Relaxed structures: SnBiSbTe4

A second layer was laid on a sheet of SnBiSbTe4, in different stackings. The atoms and the in-plane lattice relaxed, and the threefold axis kept the layers from sliding.

A sheet of SnBiSbTe4, relaxed in rVV10:
7
Lattice="4.4392 0 0 -2.2196 3.8444 0 0 0 24.3017" pbc="T T F"
Te 0 0 6.463
Sb 2.22 1.281 8.126
Te 0 2.563 10.143
Sn 0 0 12.059
Te 2.22 1.281 13.987
Bi 0 2.563 16.097
Te 0 0 17.839

A sheet of SnBiSbTe4, two layers, parallel, Te over Bi, relaxed in rVV10:
14
Lattice="4.4429 0 0 -2.2214 3.8476 0 0 0 38.7663" pbc="T T F"
Te 0 0 6.476
Sb 2.221 1.283 8.136
Te 0 2.565 10.153
Sn 0 0 12.065
Te 2.221 1.283 13.995
Bi 0 2.565 16.093
Te 0 0 17.849
Te 0 2.565 20.918
Sb 0 0 22.594
Te 2.221 1.283 24.599
Sn 0 2.565 26.518
Te 0 0 28.441
Bi 2.221 1.283 30.551
Te 0 2.565 32.29

A sheet of SnBiSbTe4, two layers, parallel, Te over a deeper Te, relaxed in rVV10:
14
Lattice="4.4556 0 0 -2.2278 3.8586 0 0 0 38.7663" pbc="T T F"
Te 0 0 6.662
Sb 2.228 1.286 8.314
Te 0 2.572 10.329
Sn 0 0 12.23
Te 2.228 1.286 14.16
Bi 0 2.572 16.252
Te 0 0 18.007
Te 2.228 1.286 20.761
Sb 0 2.572 22.435
Te 0 0 24.435
Sn 2.228 1.286 26.353
Te 0 2.572 28.266
Bi 0 0 30.373
Te 2.228 1.286 32.104

A sheet of SnBiSbTe4, two layers, turned 180°, Te over Bi, relaxed in rVV10:
14
Lattice="4.4461 0 0 -2.2231 3.8505 0 0 0 38.7663" pbc="T T F"
Te 0 0 6.556
Sb 2.223 1.283 8.214
Te 0 2.567 10.231
Sn 0 0 12.14
Te 2.223 1.283 14.072
Bi 0 2.567 16.17
Te 0 0 17.929
Te 0 2.567 20.84
Sb 2.223 1.283 22.513
Te 0 0 24.525
Sn 0 2.567 26.442
Te 2.223 1.283 28.364
Bi 0 0 30.473
Te 0 2.567 32.211

A sheet of SnBiSbTe4, two layers, turned 180°, Te over Te, relaxed in rVV10:
14
Lattice="4.4393 0 0 -2.2196 3.8445 0 0 0 39.4663" pbc="T T F"
Te 0 0 6.46
Sb 2.22 1.282 8.121
Te 0 2.563 10.139
Sn 0 0 12.052
Te 2.22 1.282 13.98
Bi 0 2.563 16.081
Te 0 0 17.835
Te 0 0 21.632
Sb 0 2.563 23.307
Te 2.22 1.282 25.315
Sn 0 0 27.231
Te 0 2.563 29.155
Bi 2.22 1.282 31.266
Te 0 0 33.007
